Computed properties of La8IrPt5 (I-4)

The starting structure is a calculated one from the Alexandria database (agm006097074).

We optimised the atoms and lattice with plane-wave r2SCAN in our DFT code, keeping the symmetry. For comparison we relaxed it with PBEsol (our DFT code), the machine-learned potential PET-OMAD-S and the hybrid HSE06 (our DFT code).

Computing times, on virtual CPUs of a shared AMD EPYC server
Method | k-points | One run
r2SCAN (our DFT code) | 5×5×5 | 2 min on 2 CPUs
r2SCAN (VASP) | 5×5×5 | not given
PBEsol (our DFT code) | 5×5×5 | 73 s on 2 CPUs
MS-B86bl (VASP) | 5×5×5 | not given
r2SCAN+rVV10 (our DFT code) | 5×5×5 | 2 min on 1 CPU
HSE06 (our DFT code) | 5×5×5 | 87 s on 12 CPUs
PET-OMAD-S | n/a | under 1 s on 1 CPU
One run is the wall time to compute the 14-atom cell from scratch, at fixed geometry with those k-points, plus any analysis of its bands, orbitals and charges, which differs between methods.

HSE06 tends to make a metal's bands too wide and its moments too large, so a GGA is often nearer to measurement. The density of states is a broadened average over interpolated bands, and can be 20% or more from the value at the Fermi level itself.

Tetragonal, I-4 (No. 82), with a = 9.093 Å, c = 9.204 Å
La 8g (0.190, 0.057, 0.315), 8g (0.056, 0.699, 0.065)
Ir 2a (0, 0, 0)
Pt 2d (1/2, 0, 1/4), 8g (0.251, 0.379, 0.124)

Property | Method and value
Formation energy (eV/atom) | r2SCAN gives −1.071, PBEsol gives −0.908, PET-OMAD-S gives −1.018, HSE06 gives −1.069
Density of states within 0.4 eV of E_F (states/eV per atom) | r2SCAN gives 0.86, PBEsol gives 0.87, HSE06 gives 0.71

At 0 K, PET-OMAD-S finds almost no stiffness against one strain.